GaB3N3Sb (Pmm2)

GaB3N3Sb was built from AlB3N3P (Pmm2; itself made from BN by substitution) by replacing Al by Ga, then replacing P by Sb.

How was it computed?
Structure relaxed by PBE+D3(BJ) in the program VASP.

Computing times, on virtual CPUs of a shared server
Method | k-points | One run
PBE+D3(BJ) (VASP) | 12×5×7 | 1.9 min on 1 CPU
TPSS (VASP) | 12×5×7 | 4.4 min on 2 CPUs
One run is the wall time to compute the 8-atom cell from scratch, at fixed geometry with those k-points, plus any analysis of its bands, orbitals and charges, which differs between methods.

A machine-learned potential finds that this structure, once disturbed, distorts and gains at least 492 meV per atom. The density of states is a broadened average over interpolated bands, and can be 20% or more from the value at the Fermi level itself.

Where are the atoms?
The crystal is orthorhombic, Pmm2 (No. 25), with a = 2.860 Å, b = 6.709 Å, c = 5.400 Å. Its sites are B 1c (1/2, 0, 0.993), 1b (0, 1/2, 0.085), 1a (0, 0, 0.636); N 1d (1/2, 1/2, 0.222), 1c (1/2, 0, 0.738), 1b (0, 1/2, 0.812); Ga 1d (1/2, 1/2, 0.589); Sb 1a (0, 0, 0.258).

What is known of its stability?
In PBE+D3(BJ) it is unstable against its elements.

What does the calculation predict?
Formation energy (eV/atom): PBE+D3(BJ) gives 0.196
Volume per atom (Å³): PBE+D3(BJ) gives 12.95
Density of states at E_F (states/eV per atom): PBE+D3(BJ) gives 0.13

It has no band gap in PBE+D3(BJ), and the states at the Fermi level are mainly B p.